Relaxed structures: Co7Ge3Si

The amount of Sb in Co7Ge3Si was varied, by putting it in place of one Ge atom (8-fold site) in cells of 44 and 22 atoms. In each cell the atoms and the lattice relaxed.

Co7Ge3Si (P3m1), spin-polarized, relaxed in HSE06 (doubtful):
{"group": "P3m1", "cell": {"a": 3.972, "c": 9.967}, "sites": [["Co", "1a", 0, 0, 0.533], ["Co", "1b", "1/3", "2/3", 0.1241], ["Co", "1b", "1/3", "2/3", 0.3649], ["Co", "1b", "1/3", "2/3", 0.6252], ["Co", "1b", "1/3", "2/3", 0.8835], ["Co", "1c", "2/3", "1/3", 0.2193], ["Co", "1c", "2/3", "1/3", 0.7192], ["Ge", "1a", 0, 0, 0.7829], ["Ge", "1c", "2/3", "1/3", 0.478], ["Ge", "1c", "2/3", "1/3", 0.9789], ["Si", "1a", 0, 0, 0.2911]]}

Sb substituting for Ge (8-fold site) in Co7Ge3Si (P3m1), 8.33% Sb, spin-polarized, relaxed in PBEsol:
{"group": "P3m1", "cell": {"a": 7.777, "c": 9.821}, "sites": [["Co", "1a", 0, 0, 0.2525], ["Co", "1a", 0, 0, 0.7504], ["Co", "1b", "1/3", "2/3", 0.1223], ["Co", "1b", "1/3", "2/3", 0.3689], ["Co", "1b", "1/3", "2/3", 0.6252], ["Co", "1b", "1/3", "2/3", 0.8818], ["Co", "1c", "2/3", "1/3", 0.4948], ["Co", "3d", 0.001, 0.5005, 0.7606], ["Co", "3d", 0.001, 0.5005, 0.2419], ["Co", "3d", 0.1664, 0.3328, 0.4932], ["Co", "3d", 0.3359, 0.168, 0.625], ["Co", "3d", 0.3375, 0.1687, 0.3701], ["Co", "3d", 0.3387, 0.1694, 0.125], ["Co", "3d", 0.3394, 0.1697, 0.8796], ["Ge", "1a", 0, 0, 0.5021], ["Ge", "1c", "2/3", "1/3", 0.7467], ["Ge", "3d", 0.0005, 0.5002, 0.5014], ["Ge", "3d", 0.1669, 0.3338, 0.7459], ["Ge", "3d", 0.5006, 0.0012, 0.0021], ["Sb", "1a", 0, 0, 0.0021], ["Si", "1c", "2/3", "1/3", 0.255], ["Si", "3d", 0.167, 0.3341, 0.2546]]}

Sb substituting for Ge (8-fold site) in Co7Ge3Si (P3m1), 16.7% Sb, spin-polarized, relaxed in PBEsol:
22
Lattice="3.8913 0 0 -1.9456 3.3699 0 0 0 19.7472" pbc="T T T"
Sb 1.946 1.123 0.018
Co 0 2.247 1.328
Co 1.946 1.123 2.541
Si 0 0 2.586
Co 0 2.247 3.722
Co 0 0 4.934
Ge 1.946 1.123 5.039
Co 0 2.247 6.222
Ge 0 0 7.43
Co 1.946 1.123 7.542
Co 0 2.247 8.723
Ge 1.946 1.123 9.893
Co 0 2.247 11.069
Co 1.946 1.123 12.227
Si 0 0 12.335
Co 0 2.247 13.476
Co 0 0 14.689
Ge 1.946 1.123 14.74
Co 0 2.247 15.974
Ge 0 0 17.176
Co 1.946 1.123 17.218
Co 0 2.247 18.463
